Crystal record: C28H18P6 (P-1)

This crystal was modelled from C28H18N6 (P-1) by replacing N by P.

Method
HSE06+D3: hybrid DFT (VASP), gave the structure
r2SCAN+D3(BJ): meta-GGA DFT (our DFT code), relaxed for itself

Computing times, on virtual CPUs of a shared Intel Xeon server
Method | k-points | One run
HSE06+D3 (VASP) | 3×2×2 | not given
r2SCAN+D3(BJ) (our DFT code) | 4×3×2 | 1.9 min on 2 CPUs
MVS (VASP) | 4×3×2 | not given
GLLB-SC (GPAW) | 4×3×2 | not given
N12-SX (VASP) | 2×2×1 | not given
One run is the wall time to compute the 52-atom cell from scratch, at fixed geometry with those k-points, plus any analysis of its bands, orbitals and charges, which differs between methods. Semilocal runs correct the energies, forces and stresses of HSE06+D3 (VASP) for a coarse k-mesh, and a single run's time leaves them out.

An atom moved by 1.4 Å as the cell relaxed, so its bonds may not be those that it was built with. The cell's proportions changed by 47% as it relaxed. The formation energy's elemental references include diamond-cubic C and orthorhombic P. HSE06+D3 (VASP): In tests on layered crystals, this functional mostly had a layer's own lattice within 1%, but put the layers 2 to 3% too far apart. The HSE06+D3 k-mesh is coarse, which can put its gap about 0.05 eV off.

Structure
The crystal is triclinic (P-1). Its primitive cell in POSCAR format:
C28H18P6
1.0
8.7408 0.0915 0.9235
-3.9979 8.4367 -1.6223
-2.5152 -3.1321 8.9704
H C P
18 28 6
Direct
0.0523 0.3194 0.0758
0.9477 0.6806 0.9242
0.3676 0.6863 0.3996
0.6324 0.3137 0.6004
0.8245 0.0295 0.0392
0.1755 0.9705 0.9608
0.886 0.9115 0.2158
0.114 0.0885 0.7842
0.1761 0.0833 0.4349
0.8239 0.9167 0.5651
0.802 0.2037 0.4608
0.198 0.7963 0.5392
0.0203 0.7691 0.3351
0.9797 0.2309 0.6649
0.7851 0.6247 0.274
0.2149 0.3753 0.726
0.9109 0.5629 0.1728
0.0891 0.4371 0.8272
0.0799 0.2698 0.1557
0.9201 0.7302 0.8443
0.9518 0.1064 0.1349
0.0482 0.8936 0.8651
0.9868 0.04 0.2348
0.0132 0.96 0.7652
0.1494 0.1354 0.357
0.8506 0.8646 0.643
0.278 0.3004 0.3804
0.722 0.6996 0.6196
0.242 0.3675 0.2786
0.758 0.6325 0.7214
0.5474 0.578 0.4984
0.4526 0.422 0.5016
0.5462 0.1021 0.239
0.4538 0.8979 0.761
0.5937 0.2765 0.1186
0.4063 0.7235 0.8814
0.6623 0.2596 0.2443
0.3377 0.7404 0.7557
0.8372 0.3878 0.3721
0.1628 0.6122 0.6279
0.8897 0.336 0.4792
0.1103 0.664 0.5208
0.952 0.5581 0.3933
0.048 0.4419 0.6067
0.9147 0.6324 0.2883
0.0853 0.3676 0.7117
0.4338 0.5794 0.3292
0.5662 0.4206 0.6708
0.4048 0.9142 0.2129
0.5952 0.0858 0.7871
0.4964 0.2646 0.9623
0.5036 0.7354 0.0377

Properties
Band gap (eV): HSE06+D3 gives 1.89, r2SCAN+D3(BJ) gives 1.34
Formation energy (eV/atom): r2SCAN+D3(BJ) gives 0.157
Volume per atom (Å³): HSE06+D3 gives 12.54, r2SCAN+D3(BJ) gives 12.04

The machine-learned potential SevenNet-l3i5+D3(BJ) has no result, as it relaxes the crystal to another structure.

Stability
At 0 K, rVV10 in our DFT code finds almost no stiffness against one strain. In r2SCAN+D3(BJ) it is unstable against its elements.